Relaxed structures from a DFT study of interstitial C in HfSiO4 (I41/amd)

They can include metastable forms and reference structures, such as a clean host or a free molecule. Learned potentials proposed many of the starting structures, and made any amorphous part.

A periodic cell (16 Hf, 64 O and 16 Si atoms), relaxed in r2SCAN:
96
Lattice="6.5812 -6.5812 5.9708 6.5812 6.5812 5.9708 -6.5812 -6.5812 5.9708" pbc="T T T"
O -1.218 -1.645 2.653
O 1.218 -1.645 2.653
Si 0 -1.645 3.732
Hf 3.291 1.645 3.732
O 3.291 -2.863 4.145
O 3.291 -0.427 4.146
O 0 -2.863 4.811
O 0 -0.428 4.811
Hf 0 -4.936 5.224
Si 3.291 -1.645 5.224
O -4.508 -4.936 5.638
O -2.073 -4.936 5.638
O 2.073 -4.936 5.638
O 4.508 -4.936 5.638
O 2.073 1.645 5.638
O 4.508 1.645 5.638
O 2.073 -1.645 6.303
O 4.508 -1.645 6.303
Si -3.291 -4.936 6.717
Si 3.29 -4.936 6.717
Hf 0 -1.645 6.717
Hf 6.581 -1.645 6.717
Si 3.291 1.645 6.717
Hf 6.581 4.936 6.717
O 0 -6.154 7.131
O 6.581 -6.154 7.131
O 0 -3.718 7.131
O 6.582 -3.718 7.131
O 6.581 0.428 7.131
O 6.581 2.863 7.131
O -3.291 -6.154 7.796
O 3.29 -6.154 7.796
O -3.291 -3.718 7.796
O 3.291 -3.718 7.796
O 3.29 0.427 7.796
O 3.291 2.863 7.796
Hf -3.291 -8.227 8.21
Hf 3.29 -8.227 8.21
Si 0 -4.936 8.21
Si 6.581 -4.936 8.21
Hf 3.291 -1.645 8.21
Si 6.581 1.645 8.21
O -1.218 -8.227 8.624
O 1.218 -8.226 8.624
O -1.218 -1.645 8.623
O 1.218 -1.645 8.624
O 5.363 -1.645 8.623
O 7.799 -1.645 8.623
O -1.218 -4.936 9.289
O 1.218 -4.936 9.289
O 5.364 -4.936 9.289
O 7.799 -4.936 9.289
O 5.364 1.645 9.289
O 7.799 1.645 9.289
Si 0 -8.227 9.703
Hf 3.291 -4.936 9.703
Si 0 -1.645 9.703
Si 6.581 -1.645 9.702
Hf 3.291 1.645 9.703
Hf 9.872 1.645 9.703
O 3.291 -9.444 10.116
O 3.291 -7.009 10.116
O 3.291 -2.863 10.116
O 9.872 -2.863 10.116
O 3.291 -0.428 10.116
O 9.872 -0.427 10.116
O 0 -9.444 10.781
O 0 -7.009 10.782
O 0 -2.863 10.781
O 6.581 -2.863 10.781
O 0 -0.428 10.782
O 6.581 -0.428 10.782
Hf 0 -11.517 11.195
Si 3.291 -8.227 11.195
Hf 0 -4.936 11.195
Hf 6.581 -4.936 11.195
Si 3.291 -1.645 11.195
Si 9.872 -1.645 11.195
O 2.073 -4.936 11.609
O 4.508 -4.936 11.609
O 2.073 -8.227 12.274
O 4.508 -8.227 12.274
O 2.073 -1.645 12.274
O 4.508 -1.645 12.274
O 8.654 -1.645 12.274
O 11.09 -1.645 12.274
Si 3.291 -4.936 12.688
Hf 6.581 -1.645 12.688
O 6.581 -6.153 13.101
O 6.581 -3.718 13.102
O 3.29 -6.154 13.767
O 3.291 -3.718 13.767
Hf 3.291 -8.227 14.181
Si 6.581 -4.936 14.181
O 5.364 -4.936 15.26
O 7.799 -4.936 15.26

A periodic cell (1 C, 16 Hf, 64 O and 16 Si atoms, charge +2), relaxed in r2SCAN:
97
Lattice="6.5812 -6.5812 5.9708 6.5812 6.5812 5.9708 -6.5812 -6.5812 5.9708" pbc="T T T"
O 0.19 0.067 0.887
C 0.642 0.178 2.04
O -1.247 -1.71 2.588
O 1.04 -0.995 2.62
Si -0.191 -1.535 3.773
Hf 3.344 1.696 3.78
O 3.207 -2.818 4.09
O 3.303 -0.41 4.119
O 0.083 -2.796 4.717
O -0.131 -0.338 4.835
Hf 0.015 -4.915 5.208
Si 3.272 -1.625 5.208
O 4.549 -4.968 5.639
O -4.523 -4.944 5.623
O -2.076 -4.937 5.64
O 2.103 -4.918 5.625
O 4.544 1.649 5.641
O 2.1 1.582 5.71
O 4.502 -1.687 6.272
O 2.063 -1.595 6.283
Hf 6.459 4.632 6.443
Si -3.305 -4.913 6.705
Si 3.321 -4.942 6.71
Hf 6.564 -1.689 6.722
Hf -0.009 -1.623 6.696
Si 3.334 1.62 6.744
O 0.012 -6.138 7.093
O 6.635 -3.847 7.11
O 0.009 -3.708 7.086
O 6.572 0.362 7.129
O 6.625 2.778 7.118
O 3.331 -6.162 7.788
O -3.44 -6.13 7.797
O -3.287 -3.711 7.791
O 3.309 -3.73 7.795
O 3.363 0.412 7.827
O 3.316 2.854 7.797
Hf -3.204 -8.217 8.2
Hf 3.242 -8.241 8.198
Si 0.015 -4.925 8.172
Hf 3.281 -1.66 8.206
Si 6.585 1.567 8.214
Si 6.742 -4.663 8.481
O -1.239 -1.671 8.53
O -1.22 -8.223 8.615
O 1.199 -8.229 8.608
O 1.211 -1.687 8.563
O 5.357 -1.688 8.609
O 7.772 -1.695 8.639
O -1.206 -4.984 9.247
O 1.225 -4.965 9.261
O 5.411 -4.85 9.344
O 5.376 1.647 9.29
O 7.802 1.623 9.279
O 7.882 -4.444 9.562
Si -0.029 -1.685 9.587
Si 0.002 -8.264 9.693
Hf 3.299 -4.934 9.699
Si 6.548 -1.621 9.715
Hf 3.303 1.63 9.709
Hf 9.861 1.645 9.69
O 3.253 -9.45 10.102
O 3.293 -7.017 10.096
O 3.264 -2.871 10.12
O 9.952 -2.833 10.106
O 3.237 -0.445 10.132
O 9.833 -0.413 10.089
O -0.052 -2.95 10.645
O -0.058 -0.491 10.657
O -0.01 -9.478 10.77
O -0.008 -7.064 10.778
O 6.573 -0.381 10.758
O 6.461 -2.778 10.861
Hf 0.008 -11.529 11.103
Hf 0.026 -5.056 11.142
Si 3.261 -8.233 11.179
Si 3.236 -1.663 11.207
Si 9.828 -1.621 11.164
Hf 6.582 -4.845 11.319
O 2.061 -4.957 11.593
O 4.493 -4.903 11.622
O 4.498 -8.246 12.226
O 11.049 -1.638 12.237
O 2.05 -8.233 12.269
O 2.017 -1.749 12.299
O 4.455 -1.59 12.3
O 8.625 -1.648 12.252
Si 3.271 -4.926 12.684
Hf 6.562 -1.602 12.671
O 6.573 -6.14 13.123
O 6.58 -3.691 13.134
O 3.281 -6.144 13.758
O 3.254 -3.703 13.766
Hf 3.273 -8.221 14.15
Si 6.58 -4.927 14.188
O 5.357 -4.906 15.252
O 7.799 -4.941 15.253

A periodic cell (1 C, 16 Hf, 64 O and 16 Si atoms, charge +4), relaxed in r2SCAN:
97
Lattice="6.5812 -6.5812 5.9708 6.5812 6.5812 5.9708 -6.5812 -6.5812 5.9708" pbc="T T T"
O 0.363 0.351 1.366
C 1.472 0.173 2.234
O -1.099 -1.628 2.567
O 1.355 -1.109 2.774
O 1.295 1.278 3.106
Si -0.069 -1.558 3.791
Hf 3.442 1.722 3.875
O 3.292 -2.841 4.125
O 3.417 -0.39 4.104
O 0.1 -2.832 4.736
O -0.099 -0.367 4.854
Hf 0.011 -4.95 5.221
Si 3.316 -1.604 5.209
O 2.1 -4.941 5.629
O -4.57 -4.834 5.589
O 2.069 1.643 5.601
O -2.106 -5.04 5.711
O 4.567 -5 5.693
O 4.521 1.699 5.676
O 2.077 -1.584 6.266
O 4.519 -1.64 6.3
Hf 6.505 4.782 6.571
Si -3.381 -4.871 6.655
Si 3.303 -4.942 6.726
Hf 0.017 -1.644 6.745
Hf 6.578 -1.593 6.712
Si 3.262 1.653 6.731
O 0.028 -6.148 7.115
O -0.004 -3.717 7.097
O 6.551 -3.733 7.079
O 6.562 0.44 7.129
O 6.628 2.861 7.161
O -3.83 -6.294 7.662
O 3.32 -6.15 7.819
O 3.297 -3.72 7.796
O 3.282 0.437 7.803
O 3.274 2.872 7.794
O -3.307 -3.84 7.879
Hf -3.111 -8.41 8.207
Hf 3.292 -8.227 8.225
Si 0.016 -4.926 8.182
Si 6.45 -4.806 8.207
Hf 3.291 -1.647 8.208
Si 6.571 1.628 8.234
O -1.16 -8.193 8.595
O 1.25 -8.208 8.617
O 5.364 -1.653 8.62
O 7.795 -1.678 8.598
O -1.229 -1.63 8.622
O 1.207 -1.64 8.612
O -1.216 -4.985 9.258
O 1.204 -4.918 9.288
O 5.378 -4.906 9.337
O 5.361 1.648 9.319
O 7.793 1.617 9.301
Si 0.049 -8.19 9.694
Hf 3.238 -4.933 9.707
Si 6.586 -1.659 9.69
Si -0.009 -1.618 9.685
Hf 3.288 1.628 9.672
Hf 9.839 1.603 9.723
O 3.354 -9.455 10.099
O 3.337 -7.02 10.122
O 3.287 -2.874 10.115
O 9.857 -2.85 10.128
O 3.227 -0.433 10.15
O 9.862 -0.431 10.104
O -0.056 -2.878 10.74
O 6.643 -2.923 10.724
O -0.013 -9.411 10.754
O 0.022 -6.99 10.781
O 6.585 -0.456 10.787
O 0.001 -0.426 10.815
Hf -0.02 -11.432 11.048
Si 3.312 -8.249 11.193
Hf 0.03 -4.965 11.195
Si 3.249 -1.673 11.206
Si 9.848 -1.622 11.194
Hf 6.493 -4.917 11.34
O 2.053 -4.959 11.607
O 4.473 -4.926 11.633
O 2.083 -8.275 12.264
O 4.519 -8.29 12.286
O 2.035 -1.776 12.31
O 4.486 -1.647 12.291
O 8.657 -1.635 12.284
O 11.076 -1.632 12.259
Si 3.253 -4.987 12.694
Hf 6.622 -1.614 12.661
O 6.553 -6.134 13.122
O 6.544 -3.696 13.103
O 3.27 -6.19 13.77
O 3.258 -3.778 13.793
Hf 3.29 -8.23 14.162
Si 6.556 -4.913 14.179
O 7.778 -4.909 15.235
O 5.34 -4.9 15.255

A periodic cell (1 C, 16 Hf, 64 O and 16 Si atoms), relaxed in r2SCAN:
97
Lattice="6.5812 -6.5812 5.9708 6.5812 6.5812 5.9708 -6.5812 -6.5812 5.9708" pbc="T T T"
O 1.251 -1.871 2.747
O -1.261 -1.916 2.755
Si -0.007 -1.692 3.766
Hf 3.294 1.662 3.751
O 3.288 -0.425 4.133
O 3.333 -2.863 4.161
O -0.012 -0.406 4.756
O 0.008 -2.869 4.887
Si 3.3 -1.636 5.222
Hf 0.003 -4.936 5.254
O -4.523 -4.907 5.596
O 4.539 -4.927 5.609
O 4.519 1.63 5.639
O -2.089 -4.952 5.656
O 2.099 -4.958 5.655
O 2.085 1.623 5.665
O 2.078 -1.625 6.287
O 4.513 -1.628 6.306
O 6.656 -6.387 6.438
Si -3.33 -4.932 6.708
Si 3.337 -4.935 6.711
Hf -0.002 -1.671 6.711
Hf 6.581 -1.65 6.706
Si 3.307 1.635 6.728
Hf 6.579 4.72 6.887
O 0.002 -6.152 7.14
O 0.003 -3.744 7.115
O 6.581 -3.747 7.089
O 6.584 2.721 7.125
O 6.58 0.354 7.159
C 6.549 -6.39 7.692
O -3.395 -6.144 7.8
O 3.4 -6.142 7.809
O -3.317 -3.72 7.792
O 3.313 -3.719 7.79
O 3.301 0.426 7.814
O 3.332 2.862 7.787
Hf -3.289 -8.243 8.216
Hf 3.29 -8.243 8.221
Si -0.001 -4.93 8.21
Hf 3.276 -1.652 8.211
Si 6.582 1.547 8.247
Si 6.565 -4.705 8.373
O -1.216 -8.194 8.605
O 1.216 -8.193 8.606
O -1.227 -1.783 8.551
O 1.22 -1.768 8.556
O 5.362 -1.671 8.642
O 7.799 -1.672 8.639
O -1.219 -4.916 9.285
O 1.214 -4.915 9.287
O 5.366 1.61 9.315
O 7.799 1.612 9.316
O 5.335 -4.696 9.405
O 7.812 -4.73 9.389
Si -0.007 -1.618 9.627
Si -0.001 -8.165 9.679
Hf 3.279 -4.917 9.729
Si 6.582 -1.633 9.715
Hf 3.292 1.654 9.704
Hf 9.875 1.652 9.704
O 3.239 -9.444 10.128
O 3.296 -7.005 10.106
O 3.247 -2.858 10.137
O 9.911 -2.86 10.142
O 3.232 -0.428 10.124
O 9.928 -0.432 10.119
O -0.026 -0.149 10.187
O 0 -9.362 10.773
O -0.002 -6.957 10.762
O -0.004 -2.752 10.808
O 6.589 -2.822 10.821
O 6.584 -0.413 10.788
Hf 0.007 -11.428 10.988
Si 3.277 -8.219 11.192
Hf -0.001 -4.92 11.179
Hf 6.577 -4.908 11.249
Si 3.249 -1.64 11.213
Si 9.916 -1.637 11.213
O 2.058 -4.952 11.612
O 4.492 -4.953 11.643
O 2.066 -8.207 12.276
O 4.5 -8.214 12.255
O 2.049 -1.666 12.316
O 4.485 -1.625 12.274
O 8.684 -1.622 12.279
O 11.123 -1.643 12.313
Si 3.269 -4.945 12.703
Hf 6.583 -1.631 12.667
O 6.584 -3.704 13.049
O 6.576 -6.156 13.11
O 3.279 -6.157 13.786
O 3.243 -3.72 13.764
Si 6.579 -4.906 14.143
Hf 3.301 -8.234 14.178
O 7.83 -4.75 15.163
O 5.33 -4.736 15.164

A periodic cell (1 C, 16 Hf, 64 O and 16 Si atoms, charge -2), relaxed in r2SCAN:
97
Lattice="6.5812 -6.5812 5.9708 6.5812 6.5812 5.9708 -6.5812 -6.5812 5.9708" pbc="T T T"
O 1.17 -1.755 2.649
O -1.242 -1.608 2.646
Hf 3.275 1.54 3.553
Si -0.022 -1.653 3.725
O 3.273 -2.905 4.204
O 3.21 -0.459 4.233
O -0.06 -2.86 4.816
O 0.006 -0.428 4.796
Hf -0.052 -4.931 5.237
Si 3.254 -1.684 5.26
O -4.572 -4.674 5.484
O -2.138 -4.924 5.588
O 2.04 -4.93 5.635
O 4.482 -4.943 5.636
O 2.04 1.632 5.653
O 4.533 1.592 5.697
O 2.039 -1.69 6.342
O 4.481 -1.653 6.331
Si -3.419 -4.87 6.627
Si 3.26 -4.936 6.706
Hf -0.031 -1.64 6.715
Hf 6.559 -1.631 6.711
Si 3.273 1.627 6.692
Hf 6.601 4.938 6.731
O 6.594 -6.126 7.125
O -0.04 -3.713 7.112
O 6.531 -3.696 7.132
O 6.596 0.419 7.138
O 6.54 2.858 7.132
O 0.065 -6.136 7.152
C -3.794 -6.184 7.701
O -3.237 -3.64 7.703
O 3.268 -6.155 7.776
O 3.274 -3.719 7.785
O 3.245 0.422 7.801
O 3.276 2.857 7.776
O -2.332 -6.225 8.112
Hf 3.286 -8.221 8.183
Hf -3.282 -8.137 8.218
Si -0.017 -4.903 8.229
Si 6.557 -4.911 8.213
Hf 3.264 -1.641 8.225
Si 6.558 1.642 8.205
O -1.164 -8.395 8.61
O 1.239 -8.222 8.635
O 1.189 -1.656 8.634
O -1.233 -1.612 8.626
O 5.34 -1.608 8.631
O 7.77 -1.638 8.621
O 5.316 -4.961 9.265
O 1.242 -4.921 9.269
O 5.335 1.636 9.271
O 7.761 1.648 9.297
O 7.702 -4.78 9.351
O -1.125 -4.682 9.396
Si 0.007 -8.235 9.698
Hf 3.273 -4.923 9.703
Si -0.024 -1.624 9.714
Si 6.557 -1.625 9.706
Hf 3.254 1.677 9.67
Hf 9.834 1.66 9.687
O 3.323 -9.397 10.072
O 3.269 -6.981 10.108
O 9.85 -2.865 10.078
O 3.313 -2.843 10.084
O 3.217 -0.409 10.133
O 9.848 -0.423 10.119
O -0.037 -6.993 10.749
O -0.019 -9.422 10.803
O -0.019 -2.811 10.818
O 6.525 -2.828 10.793
O -0.003 -0.392 10.773
O 6.563 -0.408 10.786
Hf -0.032 -11.492 11.174
Si 3.277 -8.201 11.178
Hf -0.033 -4.892 11.194
Hf 6.583 -4.914 11.178
Si 9.854 -1.671 11.172
Si 3.255 -1.645 11.198
O 2.059 -4.922 11.602
O 4.489 -4.922 11.608
O 2.049 -8.21 12.245
O 2.014 -1.819 12.209
O 4.493 -8.178 12.254
O 8.635 -1.664 12.259
O 4.49 -1.643 12.25
O 11.074 -1.648 12.258
Si 3.27 -4.922 12.69
Hf 6.548 -1.639 12.7
O 6.535 -6.16 13.094
O 6.568 -3.728 13.068
O 3.262 -6.158 13.753
O 3.267 -3.733 13.786
Hf 3.272 -8.233 14.185
Si 6.539 -4.933 14.154
O 7.762 -4.927 15.207
O 5.337 -4.931 15.25

A periodic cell (1 C, 16 Hf, 64 O and 16 Si atoms, charge -1, atomic moments summing to 0.6 μB), relaxed in r2SCAN:
97
Lattice="6.5812 -6.5812 5.9708 6.5812 6.5812 5.9708 -6.5812 -6.5812 5.9708" pbc="T T T"
O 1.169 -1.745 2.647
O -1.241 -1.613 2.648
Si -0.025 -1.657 3.727
Hf 3.325 1.621 3.71
O 3.257 -2.884 4.193
O 3.179 -0.433 4.218
O -0.052 -2.864 4.818
O 0 -0.433 4.8
Hf -0.051 -4.931 5.238
Si 3.243 -1.661 5.255
O -4.585 -4.65 5.485
O -2.144 -4.866 5.596
O 2.037 -4.933 5.638
O 4.475 -4.933 5.63
O 4.492 1.617 5.642
O 2.053 1.653 5.639
O 2.036 -1.677 6.342
O 4.476 -1.637 6.316
Si -3.429 -4.787 6.607
Si 3.259 -4.928 6.707
Hf -0.032 -1.643 6.717
Hf 6.554 -1.636 6.71
Si 3.269 1.64 6.706
Hf 6.593 4.936 6.726
O 6.592 -6.131 7.115
O -0.033 -3.713 7.122
O 6.549 -3.7 7.138
O 6.575 0.426 7.125
O 6.525 2.852 7.127
O 0.026 -6.139 7.156
C -3.699 -6.248 7.567
O 3.278 -6.142 7.785
O -3.273 -3.673 7.782
O 3.279 -3.711 7.784
O 3.259 0.429 7.793
O 3.282 2.868 7.776
O -2.412 -6.263 8.11
Hf -3.291 -8.219 8.229
Hf 3.284 -8.206 8.195
Si -0.007 -4.906 8.227
Si 6.581 -4.923 8.207
Hf 3.264 -1.641 8.221
Si 6.553 1.64 8.206
O -1.175 -8.401 8.614
O 1.232 -8.218 8.635
O 1.19 -1.65 8.634
O -1.239 -1.619 8.629
O 5.342 -1.612 8.625
O 7.775 -1.63 8.624
O 1.241 -4.921 9.275
O 5.354 -4.948 9.276
O 7.776 -4.871 9.308
O 5.334 1.633 9.278
O 7.762 1.643 9.292
O -1.137 -4.727 9.386
Si 0.002 -8.239 9.698
Hf 3.288 -4.918 9.696
Si -0.024 -1.628 9.712
Si 6.557 -1.628 9.704
Hf 3.252 1.682 9.663
Hf 9.834 1.658 9.692
O 3.313 -9.392 10.07
O 3.276 -6.974 10.116
O 9.858 -2.861 10.114
O 3.316 -2.842 10.079
O 3.224 -0.401 10.145
O 9.846 -0.424 10.115
O -0.04 -6.993 10.748
O -0.026 -9.424 10.805
O -0.028 -2.825 10.807
O 6.555 -2.846 10.777
O -0.004 -0.399 10.774
O 6.549 -0.415 10.79
Hf -0.048 -11.496 11.167
Si 3.275 -8.199 11.179
Hf -0.004 -4.901 11.195
Hf 6.575 -4.928 11.176
Si 3.257 -1.65 11.196
Si 9.854 -1.647 11.192
O 2.064 -4.921 11.602
O 4.494 -4.921 11.605
O 2.014 -1.826 12.207
O 2.05 -8.221 12.252
O 4.484 -8.207 12.265
O 4.487 -1.659 12.258
O 8.634 -1.643 12.268
O 11.074 -1.632 12.267
Si 3.276 -4.931 12.685
Hf 6.549 -1.646 12.701
O 6.536 -6.159 13.084
O 6.573 -3.731 13.063
O 3.266 -6.161 13.751
O 3.27 -3.746 13.787
Hf 3.27 -8.212 14.185
Si 6.54 -4.936 14.15
O 5.335 -4.933 15.246
O 7.762 -4.935 15.204

A periodic cell (1 C, 16 Hf, 64 O and 16 Si atoms, charge +1, atomic moments summing to 0.6 μB), relaxed in r2SCAN:
97
Lattice="6.5812 -6.5812 5.9708 6.5812 6.5812 5.9708 -6.5812 -6.5812 5.9708" pbc="T T T"
O 0.085 0.072 0.834
C 0.616 0.203 2.032
O -1.242 -1.72 2.584
O 1.095 -1.034 2.596
Si -0.133 -1.51 3.724
Hf 3.332 1.685 3.771
O 3.2 -2.816 4.094
O 3.309 -0.402 4.136
O 0.088 -2.776 4.706
O -0.121 -0.331 4.821
Hf 0.013 -4.902 5.195
Si 3.275 -1.625 5.209
O -4.505 -4.97 5.636
O -2.069 -4.907 5.624
O 2.092 -4.925 5.629
O 4.527 -4.946 5.624
O 4.539 1.651 5.643
O 2.097 1.583 5.717
O 4.502 -1.691 6.277
O 2.065 -1.593 6.283
Hf 6.462 4.688 6.453
Si -3.285 -4.929 6.711
Si 3.315 -4.94 6.71
Hf 6.564 -1.709 6.728
Hf -0.012 -1.62 6.671
Si 3.331 1.621 6.746
O -0.001 -6.134 7.1
O 6.617 -3.847 7.132
O 0.012 -3.708 7.078
O 6.571 0.363 7.13
O 6.631 2.787 7.112
O 3.345 -6.16 7.786
O -3.269 -6.139 7.802
O -3.308 -3.717 7.79
O 3.298 -3.726 7.789
O 3.361 0.41 7.826
O 3.306 2.851 7.804
Hf -3.233 -8.202 8.195
Hf 3.257 -8.239 8.196
Si 0.015 -4.92 8.175
Hf 3.282 -1.661 8.205
Si 6.586 1.579 8.205
Si 6.729 -4.73 8.482
O -1.244 -1.705 8.515
O -1.223 -8.24 8.626
O 1.201 -8.229 8.618
O 1.21 -1.697 8.554
O 5.354 -1.682 8.617
O 7.77 -1.688 8.642
O -1.196 -4.952 9.263
O 1.232 -4.965 9.256
O 7.801 1.629 9.277
O 5.374 1.657 9.28
O 5.39 -4.761 9.383
O 7.864 -4.456 9.577
Si -0.034 -1.708 9.573
Si -0.001 -8.278 9.704
Hf 3.314 -4.929 9.703
Si 6.548 -1.615 9.721
Hf 3.301 1.634 9.711
Hf 9.865 1.649 9.694
O 3.245 -9.448 10.101
O 3.298 -7.014 10.095
O 3.257 -2.868 10.113
O 9.93 -2.837 10.098
O 3.253 -0.443 10.128
O 9.836 -0.416 10.091
O -0.086 -0.497 10.612
O -0.04 -2.948 10.652
O -0.001 -9.492 10.784
O -0.013 -7.066 10.781
O 6.567 -0.368 10.756
O 6.478 -2.761 10.878
Hf 0.023 -5.045 11.147
Hf 0.011 -11.578 11.151
Si 3.26 -8.231 11.176
Si 3.247 -1.663 11.202
Si 9.817 -1.63 11.162
Hf 6.581 -4.834 11.314
O 2.063 -4.96 11.591
O 4.492 -4.906 11.639
O 4.493 -8.245 12.225
O 11.029 -1.68 12.234
O 2.05 -8.231 12.268
O 2.031 -1.738 12.284
O 4.464 -1.611 12.294
O 8.618 -1.635 12.256
Si 3.265 -4.928 12.692
Hf 6.557 -1.6 12.685
O 6.57 -6.148 13.129
O 6.588 -3.696 13.145
O 3.274 -6.149 13.762
O 3.247 -3.705 13.77
Hf 3.266 -8.228 14.15
Si 6.58 -4.935 14.199
O 7.8 -4.955 15.267
O 5.353 -4.912 15.256

A periodic cell (1 C, 16 Hf, 64 O and 16 Si atoms, charge +3, atomic moments summing to 0.6 μB), relaxed in r2SCAN:
97
Lattice="6.5812 -6.5812 5.9708 6.5812 6.5812 5.9708 -6.5812 -6.5812 5.9708" pbc="T T T"
O 0.379 0.364 1.46
C 1.427 0.281 2.362
O -1.111 -1.639 2.586
O 1.344 -1.158 2.798
O 1.381 1.193 3.291
Si -0.038 -1.581 3.785
Hf 3.421 1.706 3.867
O 3.279 -2.847 4.117
O 3.463 -0.412 4.117
O 0.094 -2.856 4.745
O -0.121 -0.41 4.87
Hf 0.007 -4.956 5.234
Si 3.328 -1.622 5.211
O 4.503 -4.96 5.558
O 2.083 -4.941 5.638
O -4.566 -4.846 5.574
O 2.091 1.658 5.628
O -2.122 -5.039 5.724
O 4.536 1.693 5.681
O 4.527 -1.665 6.304
O 2.089 -1.598 6.272
Hf 6.537 4.816 6.613
Si 3.314 -4.958 6.706
Si -3.406 -4.885 6.68
Hf 0.015 -1.638 6.744
Hf 6.591 -1.625 6.718
Si 3.289 1.654 6.74
O 0.03 -6.151 7.119
O -0.003 -3.715 7.107
O 6.567 -3.739 7.062
O 6.565 0.439 7.126
O 6.634 2.869 7.173
O -3.82 -6.253 7.714
O 3.262 -6.165 7.811
O 3.34 -3.732 7.789
O 3.3 0.432 7.805
O 3.303 2.872 7.805
Si 5.806 -4.904 7.86
O -3.313 -3.816 7.874
Hf -3.132 -8.374 8.214
Hf 3.295 -8.235 8.222
Si 0.016 -4.929 8.187
Hf 3.296 -1.641 8.209
Si 6.573 1.625 8.235
O -1.161 -8.195 8.584
O 1.254 -8.208 8.61
O 5.366 -1.659 8.62
O 7.802 -1.652 8.595
O -1.218 -1.612 8.634
O 1.217 -1.633 8.625
O -1.212 -4.983 9.26
O 1.209 -4.907 9.292
O 5.361 1.642 9.322
O 7.791 1.614 9.303
O 5.392 -4.891 9.4
Si 0.046 -8.172 9.68
Hf 3.244 -4.938 9.746
Si 6.595 -1.664 9.683
Si 0 -1.607 9.701
Hf 3.298 1.627 9.684
Hf 9.84 1.608 9.701
O 3.352 -9.455 10.107
O 3.335 -7.024 10.128
O 3.286 -2.871 10.119
O 9.883 -2.852 10.133
O 3.236 -0.434 10.146
O 9.859 -0.433 10.103
O -0.003 -9.399 10.732
O 6.65 -2.893 10.745
O 0.032 -6.983 10.777
O -0.037 -2.859 10.762
O 6.585 -0.451 10.778
O 0.012 -0.408 10.832
Hf 0.001 -11.412 10.999
Si 3.317 -8.251 11.201
Hf 0.023 -4.955 11.197
Hf 6.545 -4.928 11.235
Si 3.258 -1.667 11.209
Si 9.868 -1.624 11.195
O 2.066 -4.952 11.613
O 4.496 -4.93 11.639
O 2.086 -8.273 12.264
O 4.518 -8.294 12.299
O 2.049 -1.755 12.315
O 4.489 -1.632 12.292
O 8.673 -1.647 12.282
O 11.097 -1.608 12.265
Hf 6.626 -1.63 12.645
Si 3.276 -4.977 12.696
O 6.589 -6.14 13.088
O 6.57 -3.697 13.065
O 3.276 -6.186 13.766
O 3.261 -3.761 13.785
Si 6.575 -4.913 14.13
Hf 3.292 -8.238 14.175
O 5.359 -4.902 15.206
O 7.792 -4.903 15.205

A periodic cell (1 C, 16 Hf, 64 O and 16 Si atoms, charge +2), relaxed in r2SCAN:
97
Lattice="6.5812 -6.5812 5.9708 6.5812 6.5812 5.9708 -6.5812 -6.5812 5.9708" pbc="T T T"
O -1.251 -1.644 2.604
O 1.201 -1.632 2.676
Si -0.056 -1.641 3.722
Hf 3.312 1.576 3.756
O 3.246 -2.827 4.141
O 3.265 -0.415 4.16
O -0.038 -2.856 4.798
O -0.025 -0.424 4.795
C 4.71 4.466 4.894
Hf -0.011 -4.901 5.245
Si 3.238 -1.637 5.234
O 2.073 -4.939 5.643
O 4.523 -4.877 5.638
O 4.534 1.645 5.65
O 2.105 1.711 5.619
O -4.501 -4.909 5.675
O -2.083 -4.887 5.661
O 2.041 -1.639 6.322
O 4.453 -1.645 6.297
Hf 6.455 -1.657 6.605
Si 3.303 -4.942 6.711
Hf 0.006 -1.64 6.717
Si 3.305 1.66 6.726
Si -3.288 -4.888 6.756
Hf 6.736 4.94 6.77
O 0.012 -3.717 7.126
O -0.045 -6.151 7.152
O 6.604 -6.135 7.155
O 6.632 -3.669 7.164
O 6.641 0.372 7.165
O 6.599 2.837 7.154
O 3.342 -6.21 7.731
O -3.274 -6.114 7.836
O 3.275 -3.736 7.814
O 3.273 0.433 7.795
O 3.295 2.888 7.792
O -3.289 -3.675 7.869
Hf -3.302 -8.205 8.222
Hf 3.238 -8.234 8.229
Si 0.011 -4.926 8.219
Si 6.602 -4.905 8.226
Hf 3.162 -1.646 8.244
Si 6.59 1.614 8.229
O -1.208 -1.616 8.486
O -1.25 -8.227 8.647
O 1.19 -8.228 8.615
O 5.452 -1.647 8.555
O 1.135 -1.657 8.661
O 1.241 -4.999 9.274
O 5.372 -4.934 9.287
O 7.815 -4.875 9.321
O -1.198 -4.848 9.32
O 8.047 -1.785 9.287
O 5.361 1.621 9.298
O 7.804 1.627 9.311
Si -0.017 -8.239 9.697
Hf 3.303 -4.931 9.698
Hf 3.288 1.65 9.722
Hf 9.887 1.725 9.697
Si -0.163 -1.715 9.793
Si 6.433 -1.687 9.799
O 3.213 -9.431 10.109
O 3.222 -7.013 10.089
O 3.31 -2.848 10.125
O 3.301 -0.427 10.113
O 9.881 -0.325 10.107
O 10.119 -2.701 10.326
Si 8.946 -1.473 10.688
O -0.026 -9.453 10.771
O -0.032 -7.023 10.771
O 0.321 -2.932 10.82
O 0.054 -0.449 10.835
O 6.554 -0.433 10.817
O 6.384 -2.881 10.871
Hf 0.016 -11.557 11.204
Si 3.207 -8.214 11.177
Hf 6.572 -4.959 11.219
Hf 0.066 -4.941 11.215
Si 3.292 -1.631 11.199
O 2.103 -4.954 11.601
O 4.518 -4.941 11.604
O 11.222 -1.89 12.096
O 4.468 -8.204 12.207
O 8.543 -1.617 12.211
O 2.031 -8.213 12.337
O 2.125 -1.605 12.327
O 4.484 -1.602 12.3
Si 3.309 -4.905 12.678
Hf 6.476 -1.653 12.766
O 6.611 -6.145 13.083
O 6.587 -3.72 13.144
O 3.292 -6.126 13.748
O 3.302 -3.691 13.761
Hf 3.413 -8.152 14.016
Si 6.598 -4.956 14.197
O 5.37 -4.978 15.264
O 7.807 -4.95 15.285
